Crystal record: KNaLi4Ag2I8 (Cm)

This crystal was modelled from NaLi2AgI4 (I-42m) by rearranging the Li and Ag atoms into a pattern of space group Aem2, then replacing 50% of the Na by K in an ordered pattern.

Structure relaxed by PBEsol in our DFT code. Relaxed separately: the hybrid HSE06 (our DFT code).

Computing times, on virtual CPUs of a shared AMD EPYC server
Method | k-points | One run
PBEsol (our DFT code) | 3×3×3 | 1.8 min on 1 CPU
r2SCAN (our DFT code) | 3×3×3 | 76 s on 2 CPUs
HSE06 (our DFT code) | 2×2×2 | 1.9 min on 2 CPUs
HISS (our DFT code) | 2×2×2 | 1.9 min on 2 CPUs
One run is the wall time to compute the 16-atom cell from scratch, at fixed geometry with those k-points, plus any analysis of its bands, orbitals and charges, which differs between methods. Semilocal runs correct the energies, forces and stresses of HSE06 (our DFT code) and HISS (our DFT code) for a coarse k-mesh, and a single run's time leaves them out.

Spin-orbit coupling is left out of the properties listed below, though the crystal holds I. The formation energy's elemental references include the I2 molecule. The HSE06 k-mesh is coarse, which can put its gap about 0.05 eV off.

The crystal is monoclinic, Cm (No. 8), with a = 12.682 Å, b = 9.551 Å, c = 9.543 Å, β = 90.4°. Its sites are Li 4b (0.2472, 0.254, 0.258), 2a (0.4954, 0, 0.003), 2a (0.0047, 0, 0.494); Ag 4b (0.2522, 0.257, 0.746); K 2a (0.0050, 0, 0.990); Na 2a (0.4943, 0, 0.501); I 4b (0.3542, 0.218, 0.006), 4b (0.3716, 0.276, 0.499), 2a (0.1455, 0, 0.283), 2a (0.6283, 0, 0.771), 2a (0.6295, 0, 0.234), 2a (0.1469, 0, 0.706).

At 0 K, PBEsol finds a vibration that is very soft or unstable, though HSE06 finds no imaginary vibration at the zone centre.

Band gap (eV): PBEsol gives 2.82, HSE06 gives 3.99
Formation energy (eV/atom): PBEsol gives −1.115, HSE06 gives −1.200
Volume per atom (Å³): PBEsol gives 36.12, HSE06 gives 37.87
Bulk modulus (GPa): PBEsol gives 16, HSE06 gives 15

In PBEsol the gap is nearly direct in this ordered cell; the valence edge is mainly I p and Ag d. Local-orbital PBEsol in the program CP2K has no result, as its relaxation didn't settle in 14 steps. rMS-RPBEl in the program VASP has no result, as its relaxation didn't settle in 14 steps.